Ta2WVTe8 (P3m1)

Ta2WVTe8 was built from Ta2WVS8 (P3m1; itself made from WS2 by substitution) by replacing S by Te.

How was it computed?
r2SCAN+rVV10: meta-GGA DFT (VASP), gave the structure
rev-vdW-DF2: plane-wave DFT (VASP), relaxed for itself

Computing times, on virtual CPUs of a shared Intel Xeon server
Method | k-points | One run
r2SCAN+rVV10 (VASP) | 9×9×1 | not given
rev-vdW-DF2 (VASP) | 9×9×1 | not given
PBEsol+DMFT (w2dynamics) | 10×10×1 | 8.8 min on 8 CPUs
One run is the wall time to compute the 12-atom cell from scratch, at fixed geometry with those k-points, plus any analysis of its bands, orbitals and charges, which differs between methods. DMFT's k-points and times are for primitive cells, which can have fewer atoms, and one run covers its bands and all the iterations of its loop.

In a related crystal, the spin moment per atom and density of states within 0.4 eV of E_F still moved on a denser k-mesh. r2SCAN+rVV10 tends to overstate a metal's moments. The density of states is a broadened average over interpolated bands, and can be 20% or more from the value at the Fermi level itself. The spins were started parallel, and another order may lie lower.

Where are the atoms?
The crystal is trigonal (P3m1). Its primitive cell in fractional coordinates:
a, b, c = 3.636, 3.636, 28.151 Å; α, β, γ = 90°, 90°, 120°
Te 0.3333 0.6667 0.3105
Te 0.6667 0.3333 0.0582
Te 0.3333 0.6667 0.4409
Te 0.6667 0.3333 0.1886
Te 0.3333 0.6667 0.8134
Te 0.6667 0.3333 0.5634
Te 0.3333 0.6667 0.936
Te 0.6667 0.3333 0.6889
V 0.6667 0.3333 0.8747
Ta 0.3333 0.6667 0.1234
Ta 0.6667 0.3333 0.3757
W 0.3333 0.6667 0.6261

What does the calculation predict?
Formation energy (eV/atom): r2SCAN+rVV10 gives −0.309, rev-vdW-DF2 gives −0.234
Spin moment per atom (μB): r2SCAN+rVV10 gives 0.08, rev-vdW-DF2 gives 0.07
Volume per atom (Å³): r2SCAN+rVV10 gives 26.86, rev-vdW-DF2 gives 26.09
Density of states within 0.4 eV of E_F (states/eV per atom): r2SCAN+rVV10 gives 0.46, rev-vdW-DF2 gives 0.56

It has no band gap in r2SCAN+rVV10, and the states at the Fermi level are mainly Ta d and Te p. OFR2 in the program VASP has no result, as it failed a test of convergence. The hybrid HSE06 in the program VASP has no result, as it failed a test of convergence. Dynamical mean-field theory (PBEsol+DMFT in w2dynamics; U = 4.9 eV and J = 0.64 eV on V d; a static U of 2 eV on Te p) describes the paramagnet at 600 K. Such results depend on U and J, and some true Mott insulators stay metals. The paramagnet is a metal whose quasiparticles are damped, so its mass enhancement is rough. It has a mass enhancement of 1.4 and unscreened d moments of up to 0.9 μB.